Crystal record: Li2YbYF8 (I-4)

Li2YbYF8 was modelled from LiYbF4 (I41/a) by replacing 50% of the Yb by Lu in an ordered pattern, then replacing Lu by Y.

We optimised the atoms and lattice with plane-wave PBEsol in VASP, keeping the symmetry. We then ran the hybrid HSE06 (VASP) on the result. For comparison we relaxed it with the machine-learned potential SevenNet-0.

Computing times, on virtual CPUs of a shared Intel Xeon server
Method | k-points | One run
PBEsol (VASP) | 7×7×7 | 85 s on 8 CPUs
r2SCAN (VASP) | 7×7×7 | 9.9 min on 4 CPUs
r2SCAN0 (VASP) | 3×3×3 | 7.1 min on 16 CPUs
HSE06 (VASP) | 3×3×3 | 8.3 min on 16 CPUs
SevenNet-0 | n/a | under 1 s on 1 CPU
One run is the wall time to compute the 12-atom cell from scratch, at fixed geometry with those k-points, plus any analysis of its bands, orbitals and charges, which differs between methods. Semilocal runs correct the energies, forces and stresses of r2SCAN0 (VASP) and HSE06 (VASP) for a coarse k-mesh, and a single run's time leaves them out.

PBEsol: The 4f electrons are frozen in the core as in Yb3+, so there are no 4f levels or moments; without U the 4f levels lie too near the Fermi level. HSE06: The 4f electrons are frozen in the core as in Yb3+, so there are no 4f levels or moments; an open 4f shell can settle in one of several states. PBEsol (VASP): The Yb_3 pseudopotential probably shares the error of its neighbour Lu_3, which makes bonds to O and F up to about 1% shorter than in all-electron runs with the same functional, and volumes up to 4% smaller. The HSE06 k-mesh is coarse, which can put its gap about 0.05 eV off.

Tetragonal, I-4 (No. 82), with a = 5.127 Å, c = 10.529 Å
Li 2c (0, 1/2, 1/4), 2a (0, 0, 0)
F 8g (0.329, 0.217, 0.4203), 8g (0.283, 0.337, 0.1670)
Y 2d (1/2, 0, 1/4)
Yb 2b (0, 0, 1/2)

Li has 4 F at 1.89 Å; Yb has 8 F at 2.19 to 2.24 Å; Y has 8 F at 2.23 to 2.29 Å.

Property | Method and value
Band gap (eV) | PBEsol gives 7.95, HSE06 gives 10.34
Formation energy (eV/atom) | PBEsol gives −3.819, SevenNet-0 gives −3.374
Volume per atom (Å³) | PBEsol gives 11.53, SevenNet-0 gives 12.29
Bulk modulus (GPa) | SevenNet-0 gives 78

In PBEsol the gap is nearly direct; the valence edge is mainly F p; the conduction edge is mainly F s, Yb s and Y s.

At 0 K, SevenNet-0 finds no imaginary vibration at the zone centre.